Crystal record: Ta2W2Se7Te (Cm)

Ta2W2Se7Te was built from Nb2W2Se7Te (Cm; itself made from WSe2 by substitution) by replacing Nb by Ta.

VASP relaxed the cell in PBE+D3(BJ), with PBE PAW potentials (Se, Te, Ta_pv, W_sv), a 450 eV cutoff, Gaussian smearing of 0.1 eV.

Computing times, on virtual CPUs of a shared server
Method | k-points | One run
PBE+D3(BJ) (VASP) | 10×6×10 | 3.9 min on 8 CPUs
One run is the wall time to compute the 12-atom cell from scratch, at fixed geometry with those k-points, plus any analysis of its bands, orbitals and charges, which differs between methods.

The density of states is a broadened average over interpolated bands, and can be 20% or more from the value at the Fermi level itself. The orbitals' densities at the program's own Fermi level add up to more than the PBE+D3(BJ) density of states. Two such values in three are over 10% too low, and some by half. The k-mesh alone can make changes of about 3% in the density of states, so its trend here is hardly resolved.

The crystal is monoclinic (Cm). Its primitive cell in POSCAR format:
Ta2W2Se7Te
1.0
0 -3.3828 0
-5.8617 0 0.0032
-2.9279 1.6914 -12.7648
Se Ta Te W
7 2 1 2
Direct
0.4405 0.2297 0.8809
0.6882 0.6407 0.3764
0.5596 0.7682 0.1192
0.9451 0.7227 0.8903
0.1902 0.1436 0.3805
0.8103 0.8565 0.6207
0.0576 0.2766 0.1152
0.3779 0.9426 0.7558
0.6239 0.0468 0.2479
0.3047 0.3664 0.6094
0.8778 0.4707 0.7556
0.1241 0.5356 0.2481

Property | PBE+D3(BJ)
Formation energy (eV/atom) | −0.606
Volume per atom (Å³) | 21.10
Density of states within 0.4 eV of E_F (states/eV per atom) | 0.45

It has no band gap in PBE+D3(BJ), and the states at the Fermi level are mainly W d, Ta d and Se p.